NaPd4Sb2 (R-3m)

NaPd4Sb2 was modelled from NaCu4Sb2 (R-3m) by replacing Cu by Pt, then replacing Pt by Pd.

How was it computed?
The geometry is from r2SCAN (our DFT code, 500 eV cutoff) under symmetry constraints. Values from PBE (our DFT code) and the machine-learned potential SevenNet-0 follow a separate relaxation.

Computing times, on virtual CPUs of a shared Intel Xeon (Granite Rapids) server
Method | k-points | One run
r2SCAN (our DFT code) | 10×10×10 | 4.2 min on 1 CPU
r2SCAN (VASP) | 10×10×10 | not given
PBE (our DFT code) | 10×10×10 | 2.9 min on 1 CPU
MS2 (VASP) | 10×10×10 | not given
SevenNet-0 | n/a | under 1 s on 1 CPU
One run is the wall time to compute the 7-atom cell from scratch, at fixed geometry with those k-points, plus any analysis of its bands, orbitals and charges, which differs between methods.

The density of states is a broadened average over interpolated bands, and can be 20% or more from the value at the Fermi level itself.

Where are the atoms?
The crystal is trigonal (R-3m). Its primitive cell in POSCAR format:
NaPd4Sb2
1.0
-4.5233 0 0
2.2616 -3.9173 0
2.2616 1.3058 7.8698
Na Pd Sb
1 4 2
Direct
0 0 0
0.7208 0.8604 0.5813
0.2792 0.1396 0.4187
0.127 0.5635 0.6905
0.873 0.4365 0.3095
0.5003 0.7501 0.2504
0.4997 0.2499 0.7496

What does the calculation predict?
Property | r2SCAN | PBE | SevenNet-0
Formation energy (eV/atom) | −0.423 | −0.387 | −0.460
Volume per atom (Å³) | 19.92 | 20.34 | 20.26
Bulk modulus (GPa) | n/a | n/a | 62
Density of states at E_F (states/eV per atom) | 0.48 | 0.51 | n/a

It has no band gap in r2SCAN.

What is known of its stability?
At 0 K, SevenNet-0 finds no imaginary vibration in a supercell of 56 atoms.